Crystal record: Ti2PtCuAl4 (Amm2)

Ti2PtCuAl4 was built from Sc2PtCuAl4 (Amm2) by replacing Sc by Ti.

The geometry is from r2SCAN (our DFT code, 500 eV cutoff) under symmetry constraints. Values from PBEsol (our DFT code) follow a separate relaxation.

Computing times, on virtual CPUs of a shared AMD EPYC server
Method | k-points | One run
r2SCAN (our DFT code) | 6×10×10 | 98 s on 1 CPU
PBEsol (our DFT code) | 6×10×10 | 72 s on 1 CPU
r2SCAN+SOC (our DFT code) | 6×10×10 | 2 min on 2 CPUs
TM (VASP) | 6×10×10 | not given
HSE06 (our DFT code) | 5×8×8 | 2 min on 4 CPUs
One run is the wall time to compute the 8-atom cell from scratch, at fixed geometry with those k-points, plus any analysis of its bands, orbitals and charges, which differs between methods.

The resistivity is only the part that phonons cause in a perfect, ordered crystal, by the Boltzmann equation with harmonic phonons and no thermal expansion. In tests, half of 74 compounds measured 1.1 to 2 times r2SCAN's value, or 1.2 to 2.1 times PBEsol's, in part from their defects. A quarter measured more, carbides often several times as much, and a few about a third less than was computed. Spin-orbit coupling is left out, and can matter with Pt: in tests with Ta, W, Re, Ir and Pt, leaving it out put the resistivity 4 to 36% low. With a mean free path under about 3 nm a real metal's resistivity begins to saturate. That is left out, and may be why PBEsol puts titanium's and vanadium's about 25% high. Vanadium's is 60% high in r2SCAN, which makes its coupling too strong. The mean over directions is the inverse of the mean conductivity, and is near a polycrystal's value.

The crystal is orthorhombic, Amm2 (No. 38), with a = 6.408 Å, b = 4.033 Å, c = 9.571 Å. Its sites are Al 4c (0.209, 0, 0.707), 4c (0.300, 0, 0.442); Ti 2a (0, 0, 0.004), 2b (1/2, 0, 0.149); Cu 2b (1/2, 0, 0.872); Pt 2a (0, 0, 0.280).

At 0 K, r2SCAN finds no imaginary vibration in a supercell of 256 atoms.

Property | r2SCAN | PBEsol
Formation energy (eV/atom) | −0.560 | −0.510
Volume per atom (Å³) | 15.46 | 15.32
Resistivity from phonons at 300 K (mean over directions), in μΩ cm | 72.9 | 72.9
Bulk modulus (GPa) | n/a | 134

It has no band gap in r2SCAN, and the states at the Fermi level are mainly Ti d. It has none in HSE06 either.